Relaxed structures: MgZn3SeTe3

One point defect at a time was put into MgZn3SeTe3: Zn vacancy (next to 4 Te); Mg-on-Zn antisite (next to 1 Se and 3 Te); Mg interstitial. The perfect cell has 32 atoms. Its lattice was held, and the atoms relaxed.

MgZn3SeTe3 (Cm), relaxed in r2SCAN:
{"group": "Cm", "cell": {"a": 15.931, "b": 4.293, "c": 7.447, "beta": 117.51}, "sites": [["Mg", "2a", 0.0017, 0, 0.3541], ["Se", "2a", 0.0625, 0, 0.7402], ["Te", "2a", 0.0673, 0.5, 0.227], ["Te", "2a", 0.3053, 0.5, 0.1306], ["Te", "2a", 0.316, 0, 0.648], ["Zn", "2a", 0.0054, 0.5, 0.832], ["Zn", "2a", 0.2389, 0, 0.9017], ["Zn", "2a", 0.2527, 0.5, 0.4164]]}

A neutral Zn vacancy (next to 4 Te) in MgZn3SeTe3 (Cm), 32-atom cell, relaxed in r2SCAN:
31
Lattice="0 8.5857 0 3.4401 4.2928 -6.6051 -12.4905 4.2928 -6.6056" pbc="T T T"
Te -8.744 10.732 -11.737
Te -8.438 15.025 -11.701
Mg -10.138 8.485 -10.943
Mg -10.138 12.979 -10.943
Zn -6.475 10.732 -10.423
Te -6.261 8.553 -8.931
Te -6.261 12.911 -8.931
Se -10.591 8.574 -8.393
Se -10.591 12.89 -8.393
Se -2.667 6.439 -8.27
Se -2.653 10.732 -8.307
Zn -11.778 6.439 -7.743
Zn -3.916 8.609 -7.689
Zn -11.843 10.732 -7.696
Zn -3.916 12.855 -7.689
Zn -8.371 8.599 -7.277
Zn -0.395 10.732 -7.261
Zn -8.371 12.865 -7.277
Zn -0.392 6.439 -7.24
Te -0.093 4.28 -5.727
Te -8.092 6.439 -5.738
Te -0.093 8.599 -5.727
Te -8.219 10.732 -5.728
Te -4.262 4.266 -5.073
Te -4.262 8.613 -5.073
Mg -5.726 6.439 -4.254
Mg -5.827 10.732 -4.231
Zn -1.935 4.279 -3.85
Zn -1.935 8.599 -3.85
Te -1.72 2.146 -2.303
Te -1.729 6.439 -2.329

A neutral Zn vacancy (next to 4 Te) in MgZn3SeTe3 (Cm), 32-atom cell, relaxed in PBEsol:
31
Lattice="0 8.5229 0 3.4114 4.2614 -6.5687 -12.3965 4.2614 -6.5746" pbc="T T T"
Te -8.667 10.654 -11.677
Te -8.287 14.915 -11.622
Mg -10.051 8.402 -10.887
Mg -10.051 12.905 -10.887
Zn -6.414 10.654 -10.357
Te -6.224 8.448 -8.923
Te -6.224 12.859 -8.923
Se -10.514 8.514 -8.341
Se -2.659 10.654 -8.25
Se -10.514 12.793 -8.341
Se -2.656 6.392 -8.203
Zn -11.685 6.392 -7.702
Zn -3.913 8.54 -7.656
Zn -3.913 12.767 -7.656
Zn -11.758 10.654 -7.649
Zn -0.387 6.392 -7.205
Zn -8.292 8.545 -7.247
Zn -0.411 10.654 -7.23
Zn -8.292 12.762 -7.247
Te -0.091 4.245 -5.702
Te -8.035 6.392 -5.723
Te -0.091 8.539 -5.702
Te -8.205 10.654 -5.679
Te -4.227 4.227 -5.052
Te -4.227 8.558 -5.052
Mg -5.69 6.392 -4.228
Mg -5.812 10.654 -4.2
Zn -1.918 4.248 -3.832
Zn -1.918 8.536 -3.832
Te -1.704 2.131 -2.289
Te -1.722 6.392 -2.312

A neutral Mg-on-Zn antisite (next to 1 Se and 3 Te) in MgZn3SeTe3 (Cm), 32-atom cell, relaxed in r2SCAN:
32
Lattice="0 8.5857 0 3.4401 4.2928 -6.6051 -12.4905 4.2928 -6.6056" pbc="T T T"
Te -8.75 10.732 -11.705
Te -8.75 15.025 -11.705
Mg -10.237 12.878 -10.867
Zn -6.442 10.73 -10.458
Zn -6.442 15.027 -10.458
Te -6.168 8.586 -8.964
Te -6.247 12.878 -8.926
Se -10.723 8.586 -8.38
Se -2.626 6.433 -8.315
Se -2.626 10.738 -8.315
Se -10.602 12.878 -8.315
Zn -11.863 6.417 -7.716
Zn -3.823 8.586 -7.72
Zn -11.863 10.754 -7.716
Zn -3.863 12.878 -7.713
Mg -8.396 8.586 -7.303
Zn -0.383 6.439 -7.249
Zn -0.383 10.732 -7.249
Zn -8.345 12.878 -7.239
Te -0.116 4.293 -5.747
Te -8.048 6.395 -5.701
Te -0.106 8.586 -5.737
Te -8.048 10.776 -5.701
Te -4.211 4.293 -5.104
Te -4.237 8.586 -5.118
Mg 2.237 4.293 -4.295
Mg -5.691 6.429 -4.252
Mg -5.691 10.742 -4.252
Zn -1.944 8.586 -3.866
Zn -1.917 4.293 -3.845
Te -1.74 2.137 -2.327
Te -1.74 6.449 -2.327

A neutral Mg-on-Zn antisite (next to 1 Se and 3 Te) in MgZn3SeTe3 (Cm), 32-atom cell, relaxed in PBEsol:
32
Lattice="0 8.5229 0 3.4114 4.2614 -6.5687 -12.3965 4.2614 -6.5746" pbc="T T T"
Te -8.675 10.656 -11.645
Te -8.675 14.913 -11.645
Mg -10.178 8.523 -10.841
Mg -10.168 12.784 -10.803
Zn -6.384 10.654 -10.408
Zn -6.384 14.914 -10.408
Te -6.113 8.523 -8.929
Te -6.204 12.784 -8.883
Se -2.618 6.384 -8.254
Se -10.674 8.523 -8.332
Se -2.618 10.662 -8.254
Se -10.532 12.784 -8.258
Zn -11.784 6.366 -7.674
Zn -3.797 8.523 -7.679
Zn -11.784 10.68 -7.674
Zn -3.844 12.784 -7.67
Mg -8.34 8.523 -7.286
Zn -0.383 6.392 -7.215
Zn -0.383 10.654 -7.215
Zn -8.284 12.784 -7.211
Te -0.116 4.261 -5.726
Te -7.983 6.346 -5.683
Te -0.109 8.523 -5.717
Te -7.983 10.7 -5.683
Te -4.166 4.261 -5.078
Te -4.2 8.523 -5.097
Mg -5.648 6.381 -4.22
Mg -5.648 10.665 -4.22
Zn -1.926 8.523 -3.85
Zn -1.891 4.261 -3.823
Te -1.731 2.119 -2.318
Te -1.731 6.404 -2.318

A neutral Mg interstitial in MgZn3SeTe3 (Cm), 32-atom cell, relaxed in r2SCAN:
33
Lattice="0 8.5857 0 3.4401 4.2928 -6.6051 -12.4905 4.2928 -6.6056" pbc="T T T"
Te -8.767 10.758 -11.627
Te -8.767 14.999 -11.627
Mg -10.171 8.586 -10.752
Mg -10.28 12.878 -10.775
Zn -4.09 8.586 -10.531
Zn -6.498 10.758 -10.348
Zn -6.498 14.999 -10.348
Te -6.426 8.586 -8.793
Te -6.205 12.878 -8.797
Se -10.766 8.586 -8.263
Se -2.5 6.314 -8.221
Se -2.5 10.858 -8.221
Se -10.586 12.878 -8.217
Mg -3.709 8.586 -7.785
Zn -11.872 6.394 -7.63
Zn -11.872 10.778 -7.63
Zn -3.766 12.878 -7.61
Zn -8.579 8.586 -7.245
Zn -8.332 12.878 -7.162
Zn -0.298 6.396 -7.129
Zn -0.298 10.775 -7.129
Te -8.1 6.502 -5.668
Te -0.118 8.586 -5.659
Te -8.1 10.669 -5.668
Te -0.018 4.293 -5.593
Te -4.267 8.586 -5.056
Te -4.14 4.293 -5.033
Mg -5.665 6.411 -4.159
Mg -5.665 10.76 -4.159
Zn -1.87 4.293 -3.75
Zn -1.989 8.586 -3.809
Te -1.715 2.122 -2.254
Te -1.715 6.463 -2.254

A neutral Mg interstitial in MgZn3SeTe3 (Cm), 32-atom cell, relaxed in PBEsol:
33
Lattice="0 8.5229 0 3.4114 4.2614 -6.5687 -12.3965 4.2614 -6.5746" pbc="T T T"
Te -8.687 10.686 -11.565
Te -8.687 14.883 -11.565
Mg -10.083 8.523 -10.688
Mg -10.211 12.784 -10.708
Zn -4.069 8.523 -10.486
Zn -6.427 10.671 -10.297
Zn -6.427 14.898 -10.297
Te -6.162 12.784 -8.755
Te -6.388 8.523 -8.743
Se -2.492 6.26 -8.174
Se -10.724 8.523 -8.217
Se -2.492 10.786 -8.174
Se -10.508 12.784 -8.154
Mg -3.688 8.523 -7.743
Zn -11.792 6.338 -7.585
Zn -11.792 10.708 -7.585
Zn -3.766 12.784 -7.567
Zn -8.544 8.523 -7.228
Zn -0.3 6.345 -7.098
Zn -0.3 10.701 -7.098
Zn -8.26 12.784 -7.113
Te -8.032 6.467 -5.655
Te -8.032 10.579 -5.655
Te -0.015 4.261 -5.568
Te -0.119 8.523 -5.645
Te -4.111 4.261 -5.001
Te -4.216 8.523 -5.034
Mg -5.624 6.379 -4.139
Mg -5.624 10.667 -4.139
Zn -1.956 8.523 -3.79
Zn -1.849 4.261 -3.732
Te -1.706 2.105 -2.246
Te -1.706 6.418 -2.246
